Relaxed structures: Lu2O3

Films of Lu2O3 with (0001) faces were cut to different thicknesses. Each has the bulk's composition, and bare surfaces. The in-plane lattice was held at the bulk's, and all atoms relaxed.

The (0001) surface of Lu2O3 (P-3m1), 5.6 Å film, relaxed in PBEsol (VASP):
5
Lattice="3.5285 0 0 -1.7642 3.0557 0 0 0 16.9954" pbc="T T F"
O 0 2.037 6.446
Lu 1.764 1.019 7.087
O 0 0 8.498
Lu 0 2.037 9.909
O 1.764 1.019 10.549

The (0001) surface of Lu2O3 (P-3m1), 11.3 Å film, relaxed in PBEsol (VASP):
10
Lattice="3.5285 0 0 -1.7642 3.0557 0 0 0 22.6406" pbc="T T F"
O 0 2.037 6.443
Lu 1.764 1.019 7.083
O 0 0 8.5
Lu 0 2.037 9.904
O 1.764 1.019 10.496
O 0 2.037 12.145
Lu 1.764 1.019 12.736
O 0 0 14.141
Lu 0 2.037 15.558
O 1.764 1.019 16.197

The (0001) surface of Lu2O3 (P-3m1), 16.9 Å film, relaxed in PBEsol (VASP):
15
Lattice="3.5285 0 0 -1.7642 3.0557 0 0 0 28.2859" pbc="T T F"
O 0 2.037 6.438
Lu 1.764 1.019 7.078
O 0 0 8.495
Lu 0 2.037 9.9
O 1.764 1.019 10.492
O 0 2.037 12.142
Lu 1.764 1.019 12.732
O 0 0 14.143
Lu 0 2.037 15.554
O 1.764 1.019 16.144
O 0 2.037 17.794
Lu 1.764 1.019 18.386
O 0 0 19.791
Lu 0 2.037 21.208
O 1.764 1.019 21.848
